Relaxed structures: TaNb4Ru5

Hydrostatic pressure was applied to TaNb4Ru5. The atoms and the lattice relaxed at each pressure.

TaNb4Ru5 (P2/m), at 2.5 GPa, relaxed in r2SCAN (VASP):
{"group": "P2/m", "cell": {"a": 6.922, "b": 3.06, "c": 7.437, "beta": 96.52}, "sites": [["Nb", "2m", 0.067, 0, 0.2874], ["Nb", "2m", 0.327, 0, 0.9056], ["Ru", "1b", 0, 0.5, 0], ["Ru", "2n", 0.209, 0.5, 0.5827], ["Ru", "2n", 0.3773, 0.5, 0.2235], ["Ta", "1g", 0.5, 0, 0.5]]}

TaNb4Ru5 (P2/m), at 2.5 GPa, relaxed in PBEsol (GPAW):
{"group": "P2/m", "cell": {"a": 6.883, "b": 3.028, "c": 7.398, "beta": 96.87}, "sites": [["Nb", "2m", 0.0652, 0, 0.287], ["Nb", "2m", 0.3263, 0, 0.9037], ["Ru", "1b", 0, 0.5, 0], ["Ru", "2n", 0.2092, 0.5, 0.5818], ["Ru", "2n", 0.3767, 0.5, 0.2214], ["Ta", "1g", 0.5, 0, 0.5]]}

TaNb4Ru5 (P2/m), at 5 GPa, relaxed in r2SCAN (VASP):
{"group": "P2/m", "cell": {"a": 6.902, "b": 3.049, "c": 7.415, "beta": 96.56}, "sites": [["Nb", "2m", 0.0668, 0, 0.2873], ["Nb", "2m", 0.3269, 0, 0.9054], ["Ru", "1b", 0, 0.5, 0], ["Ru", "2n", 0.209, 0.5, 0.5828], ["Ru", "2n", 0.3772, 0.5, 0.2232], ["Ta", "1g", 0.5, 0, 0.5]]}

TaNb4Ru5 (P2/m), at 5 GPa, relaxed in PBEsol (GPAW):
{"group": "P2/m", "cell": {"a": 6.863, "b": 3.018, "c": 7.377, "beta": 96.89}, "sites": [["Nb", "2m", 0.065, 0, 0.287], ["Nb", "2m", 0.3262, 0, 0.9036], ["Ru", "1b", 0, 0.5, 0], ["Ru", "2n", 0.2092, 0.5, 0.5819], ["Ru", "2n", 0.3767, 0.5, 0.2211], ["Ta", "1g", 0.5, 0, 0.5]]}

TaNb4Ru5 (P2/m), at 7.5 GPa, relaxed in r2SCAN (VASP):
{"group": "P2/m", "cell": {"a": 6.882, "b": 3.039, "c": 7.395, "beta": 96.6}, "sites": [["Nb", "2m", 0.0666, 0, 0.2873], ["Nb", "2m", 0.3267, 0, 0.9052], ["Ru", "1b", 0, 0.5, 0], ["Ru", "2n", 0.2091, 0.5, 0.5828], ["Ru", "2n", 0.3772, 0.5, 0.223], ["Ta", "1g", 0.5, 0, 0.5]]}

TaNb4Ru5 (P2/m), at 7.5 GPa, relaxed in PBEsol (GPAW):
{"group": "P2/m", "cell": {"a": 6.843, "b": 3.008, "c": 7.356, "beta": 96.91}, "sites": [["Nb", "2m", 0.065, 0, 0.287], ["Nb", "2m", 0.326, 0, 0.9034], ["Ru", "1b", 0, 0.5, 0], ["Ru", "2n", 0.2092, 0.5, 0.5819], ["Ru", "2n", 0.3767, 0.5, 0.2208], ["Ta", "1g", 0.5, 0, 0.5]]}
